Relaxed structures: BaCa4Te5

Biaxial strain was applied to BaCa4Te5 in the (001) plane. Positive strain is tensile. Indices refer to the conventional cell of the ordered crystal (C2/m). On the cubic axes of the simpler crystal in which Ca and Ba aren't told apart, (001) is of the type {311}. The atoms and the rest of the lattice relaxed, so that the only stress is the imposed one.

BaCa4Te5 (C2/m), -1.5% biaxial strain in the (001) plane, relaxed in PBEsol:
{"group": "C2/m", "cell": {"a": 14.844, "b": 4.472, "c": 11.258, "beta": 119.41}, "sites": [["Ba", "2a", 0, 0, 0], ["Ca", "4i", 0.0956, 0.5, 0.3984], ["Ca", "4i", 0.202, 0, 0.7915], ["Te", "2c", 0, 0, 0.5], ["Te", "4i", 0.1104, 0.5, 0.891], ["Te", "4i", 0.2052, 0, 0.3147]]}

BaCa4Te5 (C2/m), -1.5% biaxial strain in the (001) plane, relaxed in r2SCAN:
{"group": "C2/m", "cell": {"a": 15.067, "b": 4.536, "c": 11.414, "beta": 119.32}, "sites": [["Ba", "2a", 0, 0, 0], ["Ca", "4i", 0.0964, 0.5, 0.3995], ["Ca", "4i", 0.2013, 0, 0.7917], ["Te", "2c", 0, 0, 0.5], ["Te", "4i", 0.1097, 0.5, 0.8902], ["Te", "4i", 0.2052, 0, 0.3141]]}

BaCa4Te5 (C2/m), -3% biaxial strain in the (001) plane, relaxed in PBEsol:
{"group": "C2/m", "cell": {"a": 14.619, "b": 4.404, "c": 11.375, "beta": 119.37}, "sites": [["Ba", "2a", 0, 0, 0], ["Ca", "4i", 0.0955, 0.5, 0.3982], ["Ca", "4i", 0.2017, 0, 0.7904], ["Te", "2c", 0, 0, 0.5], ["Te", "4i", 0.1106, 0.5, 0.8906], ["Te", "4i", 0.2049, 0, 0.3147]]}

BaCa4Te5 (C2/m), -3% biaxial strain in the (001) plane, relaxed in r2SCAN:
{"group": "C2/m", "cell": {"a": 14.838, "b": 4.467, "c": 11.519, "beta": 119.21}, "sites": [["Ba", "2a", 0, 0, 0], ["Ca", "4i", 0.0963, 0.5, 0.3992], ["Ca", "4i", 0.2011, 0, 0.7904], ["Te", "2c", 0, 0, 0.5], ["Te", "4i", 0.1098, 0.5, 0.8895], ["Te", "4i", 0.2049, 0, 0.3141]]}

BaCa4Te5 (C2/m), -4.5% biaxial strain in the (001) plane, relaxed in PBEsol:
{"group": "C2/m", "cell": {"a": 14.394, "b": 4.336, "c": 11.504, "beta": 119.37}, "sites": [["Ba", "2a", 0, 0, 0], ["Ca", "4i", 0.0954, 0.5, 0.3981], ["Ca", "4i", 0.2014, 0, 0.7891], ["Te", "2c", 0, 0, 0.5], ["Te", "4i", 0.1107, 0.5, 0.8899], ["Te", "4i", 0.2045, 0, 0.3146]]}

BaCa4Te5 (C2/m), -4.5% biaxial strain in the (001) plane, relaxed in r2SCAN:
{"group": "C2/m", "cell": {"a": 14.609, "b": 4.398, "c": 11.639, "beta": 119.14}, "sites": [["Ba", "2a", 0, 0, 0], ["Ca", "4i", 0.0962, 0.5, 0.3991], ["Ca", "4i", 0.2006, 0, 0.7889], ["Te", "2c", 0, 0, 0.5], ["Te", "4i", 0.1098, 0.5, 0.8887], ["Te", "4i", 0.2044, 0, 0.314]]}

BaCa4Te5 (C2/m), -4.5% biaxial strain in the (001) plane, other dimensions held, relaxed in PBEsol:
{"group": "C2/m", "cell": {"a": 14.391, "b": 4.336, "c": 11.033, "beta": 118.38}, "sites": [["Ba", "2a", 0, 0, 0], ["Ca", "4i", 0.0945, 0.5, 0.3972], ["Ca", "4i", 0.2032, 0, 0.7903], ["Te", "2c", 0, 0, 0.5], ["Te", "4i", 0.1117, 0.5, 0.891], ["Te", "4i", 0.2047, 0, 0.3159]]}

BaCa4Te5 (C2/m), -4.5% biaxial strain in the (001) plane, other dimensions held, relaxed in r2SCAN:
{"group": "C2/m", "cell": {"a": 14.608, "b": 4.398, "c": 11.202, "beta": 118.38}, "sites": [["Ba", "2a", 0, 0, 0], ["Ca", "4i", 0.0953, 0.5, 0.3983], ["Ca", "4i", 0.2026, 0, 0.7906], ["Te", "2c", 0, 0, 0.5], ["Te", "4i", 0.1109, 0.5, 0.89], ["Te", "4i", 0.2046, 0, 0.315]]}
